Relaxed structures: BeGeAs2

Films of BeGeAs2 with (11-20) faces were cut to different thicknesses. Each has the bulk's composition, and bare surfaces. Indices refer to the conventional cell of the ordered crystal (P3m1). The in-plane lattice was held at the bulk's, and all atoms relaxed.

The (11-20) surface of BeGeAs2 (P3m1), 3.8 Å film, relaxed in PBEsol (GPAW):
8
Lattice="6.2873 0 0 0 6.595 0 0 0 14.9016" pbc="T T F"
As 2.395 1.005 6.271
As 5.235 5.548 6.396
Ge 0.215 0.86 7.066
Be 3.171 5.777 7.23
Be 3.171 2.479 7.671
Ge 0.215 4.158 7.835
As 5.235 2.25 8.505
As 2.395 4.303 8.631

The (11-20) surface of BeGeAs2 (P3m1), 5.7 Å film, relaxed in PBEsol (GPAW):
12
Lattice="6.2873 0 0 0 6.595 0 0 0 16.8032" pbc="T T F"
As 2.471 1.203 6.337
As 5.322 5.389 6.28
Ge 0.236 0.789 6.821
Be 3.217 5.803 6.957
Be 2.905 2.118 8.402
As 5.238 2.218 8.402
As 2.42 4.35 8.402
Ge 6.278 4.517 8.402
Be 3.217 5.803 9.847
Ge 0.236 0.789 9.982
As 2.471 1.203 10.466
As 5.322 5.389 10.524

The (11-20) surface of BeGeAs2 (P3m1), 7.6 Å film, relaxed in PBEsol (GPAW):
16
Lattice="6.2873 0 0 0 6.595 0 0 0 18.7048" pbc="T T F"
As 2.482 1.186 6.324
As 5.309 5.418 6.334
Ge 0.273 0.788 6.859
Be 3.213 5.826 7.022
Be 2.945 2.163 8.329
Ge 0.062 4.436 8.33
As 5.274 2.206 8.367
As 2.473 4.359 8.448
As 2.473 1.061 10.257
As 5.274 5.503 10.338
Ge 0.062 1.138 10.374
Be 2.945 5.46 10.376
Be 3.213 2.528 11.683
Ge 0.273 4.085 11.846
As 5.309 2.121 12.371
As 2.482 4.483 12.381

The (11-20) surface of BeGeAs2 (P3m1), 9.5 Å film, relaxed in PBEsol (GPAW):
20
Lattice="6.2873 0 0 0 6.595 0 0 0 20.6064" pbc="T T F"
As 5.333 5.411 6.309
As 2.494 1.192 6.354
Ge 0.284 0.78 6.86
Be 3.239 5.817 6.995
Ge 0.076 4.451 8.325
Be 2.943 2.163 8.367
As 5.273 2.222 8.355
As 2.483 4.356 8.41
Ge 0.09 1.109 10.303
As 2.499 1.091 10.303
Be 2.957 5.479 10.303
As 5.284 5.485 10.303
Be 2.943 2.163 12.24
As 2.483 4.356 12.196
As 5.273 2.222 12.251
Ge 0.076 4.451 12.281
Be 3.239 5.817 13.611
Ge 0.284 0.78 13.746
As 2.494 1.192 14.253
As 5.333 5.411 14.297
